Relaxed structures: YVO3

Films of YVO3 with (001) faces were cut to different thicknesses. Each has the bulk's composition, and bare surfaces. The in-plane lattice was held at the bulk's, and all atoms relaxed.

YVO3 (Pnma), spin-polarized, relaxed in r2SCAN:
{"group": "Pnma", "cell": {"a": 5.671, "b": 7.527, "c": 5.259}, "sites": [["O", "4c", 0.0434, 0.75, 0.113], ["O", "8d", 0.19, 0.5559, 0.6946], ["V", "4a", 0, 0, 0], ["Y", "4c", 0.0711, 0.25, 0.4808]]}

The (001) surface of YVO3 (Pnma), 5.2 Å film, spin-polarized, relaxed in r2SCAN:
20
Lattice="5.6726 0 0 0 7.5275 0 0 0 17.5917" pbc="T T F"
O 1.825 0.239 6.678
O 1.825 3.525 6.678
O 0.134 5.646 7.08
V 0.165 3.786 7.451
V 0.165 7.505 7.451
Y 2.984 1.882 7.563
Y 2.419 5.646 7.693
O 5.283 1.882 7.824
O 3.945 4.134 8.408
O 3.945 7.158 8.408
O 1.109 4.134 9.184
O 1.109 7.158 9.184
O 2.447 1.882 9.768
Y 5.256 5.646 9.899
Y 0.148 1.882 10.028
V 3.001 3.786 10.141
V 3.001 7.505 10.141
O 2.97 5.646 10.512
O 4.661 0.239 10.914
O 4.661 3.525 10.914

The (001) surface of YVO3 (Pnma), 5.2 Å film, spin-polarized, relaxed in PBEsol:
20
Lattice="5.5774 0 0 0 7.5253 0 0 0 17.5917" pbc="T T F"
O 1.813 0.205 6.672
O 1.813 3.558 6.672
O 0.128 5.644 7.129
Y 2.898 1.881 7.547
V 0.149 3.813 7.528
V 0.149 7.475 7.528
Y 2.393 5.644 7.554
O 5.234 1.881 7.797
O 3.865 4.123 8.402
O 3.865 7.165 8.402
O 1.077 4.123 9.189
O 1.077 7.165 9.189
O 2.445 1.881 9.795
Y 0.109 1.881 10.045
Y 5.182 5.644 10.037
V 2.938 3.813 10.063
V 2.938 7.475 10.063
O 2.917 5.644 10.463
O 4.602 0.205 10.919
O 4.602 3.558 10.919

The (001) surface of YVO3 (Pnma), 7.8 Å film, spin-polarized, relaxed in r2SCAN:
30
Lattice="5.6726 0 0 0 7.5275 0 0 0 20.1924" pbc="T T F"
O 1.955 0.178 6.658
O 1.955 3.586 6.658
O 0.21 5.646 7.081
Y 3.087 1.882 7.402
V 0.209 3.804 7.483
Y 2.527 5.646 7.509
V 0.209 7.487 7.483
O 5.437 1.882 7.687
O 4.013 4.186 8.498
O 4.013 7.106 8.498
O 1.092 4.15 9.173
O 1.092 7.142 9.173
O 2.567 1.882 9.501
Y 5.273 5.646 9.973
V 2.836 0 10.096
V 2.836 3.764 10.096
Y 0.4 1.882 10.22
O 3.106 5.646 10.691
O 4.581 0.386 11.019
O 4.581 3.378 11.019
O 1.66 0.422 11.695
O 1.66 3.342 11.695
O 0.235 5.646 12.506
V 5.463 0.04 12.709
Y 3.145 1.882 12.683
V 5.463 3.724 12.709
Y 2.586 5.646 12.79
O 5.463 1.882 13.111
O 3.718 3.941 13.535
O 3.718 7.35 13.535

The (001) surface of YVO3 (Pnma), 7.8 Å film, spin-polarized, relaxed in PBEsol:
30
Lattice="5.5774 0 0 0 7.5253 0 0 0 20.1924" pbc="T T F"
O 1.92 0.175 6.681
O 1.92 3.587 6.681
O 0.19 5.644 7.07
Y 3.052 1.881 7.415
V 0.21 3.813 7.511
Y 2.502 5.644 7.511
V 0.21 7.475 7.511
O 5.359 1.881 7.723
O 3.963 4.188 8.526
O 3.963 7.1 8.526
O 1.095 4.174 9.172
O 1.095 7.114 9.172
O 2.528 1.881 9.494
Y 5.188 5.644 9.999
V 2.789 0 10.096
V 2.789 3.763 10.096
Y 0.389 1.881 10.193
O 3.049 5.644 10.699
O 4.482 0.411 11.02
O 4.482 3.352 11.02
O 1.614 0.425 11.666
O 1.614 3.337 11.666
O 0.219 5.644 12.47
V 5.367 0.05 12.682
Y 3.075 1.881 12.682
V 5.367 3.713 12.682
Y 2.526 5.644 12.778
O 5.388 1.881 13.122
O 3.657 3.938 13.511
O 3.657 7.35 13.511

The (001) surface of YVO3 (Pnma), 10.4 Å film, spin-polarized, relaxed in r2SCAN:
40
Lattice="5.6726 0 0 0 7.5275 0 0 0 22.7931" pbc="T T F"
O 1.9 0.17 6.644
O 1.9 3.594 6.644
O 0.149 5.646 7.089
Y 3.035 1.882 7.374
V 0.155 3.806 7.465
Y 2.461 5.646 7.541
V 0.155 7.485 7.465
O 5.391 1.882 7.674
O 3.956 4.159 8.497
O 3.956 7.132 8.497
O 1.022 4.117 9.172
O 1.022 7.175 9.172
O 2.555 1.882 9.476
Y 5.233 5.646 9.953
V 2.824 0.009 10.103
Y 0.344 1.882 10.121
V 2.824 3.755 10.103
O 3.063 5.646 10.678
O 4.554 0.461 11.115
O 4.554 3.303 11.115
O 1.718 0.461 11.678
O 1.718 3.303 11.678
O 0.227 5.646 12.115
V 5.66 0.009 12.691
Y 3.18 1.882 12.672
V 5.66 3.755 12.691
Y 2.397 5.646 12.84
O 5.391 1.882 13.317
O 3.859 4.117 13.621
O 3.859 7.175 13.621
O 1.12 4.159 14.296
O 1.12 7.132 14.296
O 2.555 1.882 15.119
V 2.991 3.806 15.328
Y 5.297 5.646 15.252
V 2.991 7.485 15.328
Y 0.199 1.882 15.419
O 2.986 5.646 15.704
O 4.736 0.17 16.149
O 4.736 3.594 16.149

The (001) surface of YVO3 (Pnma), 10.4 Å film, spin-polarized, relaxed in PBEsol:
40
Lattice="5.5774 0 0 0 7.5253 0 0 0 22.7931" pbc="T T F"
O 1.877 0.169 6.677
O 1.877 3.593 6.677
O 0.157 5.644 7.114
Y 3.013 1.881 7.409
V 0.175 3.808 7.508
Y 2.457 5.644 7.534
V 0.175 7.479 7.508
O 5.321 1.881 7.711
O 3.907 4.159 8.528
O 3.907 7.129 8.528
O 1.023 4.119 9.202
O 1.023 7.169 9.202
O 2.502 1.881 9.489
Y 5.125 5.644 9.966
V 2.767 0.017 10.116
Y 0.311 1.881 10.117
V 2.767 3.746 10.116
O 2.977 5.644 10.679
O 4.417 0.466 11.114
O 4.417 3.296 11.114
O 1.628 0.466 11.679
O 1.628 3.296 11.679
O 0.189 5.644 12.114
V 5.556 0.017 12.677
Y 3.1 1.881 12.676
V 5.556 3.746 12.677
Y 2.336 5.644 12.827
O 5.29 1.881 13.304
O 3.812 4.119 13.591
O 3.812 7.169 13.591
O 1.119 4.159 14.265
O 1.119 7.129 14.265
O 2.532 1.881 15.082
V 2.963 3.808 15.286
Y 5.246 5.644 15.259
V 2.963 7.479 15.286
Y 0.224 1.881 15.384
O 2.945 5.644 15.679
O 4.666 0.169 16.116
O 4.666 3.593 16.116
